Computed properties of MgPb3O4 (I4mm)

MgPb3O4 was modelled from SnO (P4/nmm) by replacing Sn by Pb, then replacing 25% of the Pb by Mg in an ordered pattern.

How was it computed?
The geometry is from rev-vdW-DF2 (VASP, 520 eV cutoff) under symmetry constraints.

Computing times, on virtual CPUs of a shared server
Method | k-points | One run
rev-vdW-DF2 (VASP) | 5×5×5 | 3.1 min on 1 CPU
One run is the wall time to compute the 8-atom cell from scratch, at fixed geometry with those k-points, plus any analysis of its bands, orbitals and charges, which differs between methods.

Spin-orbit coupling is left out of the properties listed below, though the crystal holds Pb. In rev-vdW-DF2, the conduction edge lies off the points of symmetry and was only roughly located, which at times puts the electron mass 10% or more off.

Where are the atoms?
data_MgPb3O4
_symmetry_space_group_name_H-M 'I4mm'
_symmetry_Int_Tables_number 107
_cell_length_a 5.693
_cell_length_b 5.693
_cell_length_c 9.616
_cell_angle_alpha 90
_cell_angle_beta 90
_cell_angle_gamma 90
loop_
_atom_site_label
_atom_site_fract_x
_atom_site_fract_y
_atom_site_fract_z
O1 0.2455 0.2455 0.2613
Mg1 0 0 0.2999
Pb1 0 0 0.8803
Pb2 0 0.5 0.1372

Mg has 4 O at 2.01 Å; Pb has 4 O at 2.34 to 2.35 Å.

What does the calculation predict?
Method | Band gap (eV) | Formation energy (eV/atom) | Volume per atom (Å³) | Harmonic-mean electron mass (m_e)
rev-vdW-DF2 | 2.14 | −1.521 | 19.48 | 0.479

In rev-vdW-DF2 the gap is indirect; the valence edge is mainly O p and Pb s. Local-orbital LDA in the program SIESTA disagrees on the volume per atom, giving 18.03 Å³.

What is known of its stability?
At 0 K, rev-vdW-DF2 finds almost no stiffness against one strain, though rev-vdW-DF2 in the program Quantum ESPRESSO finds no imaginary vibration at the zone centre.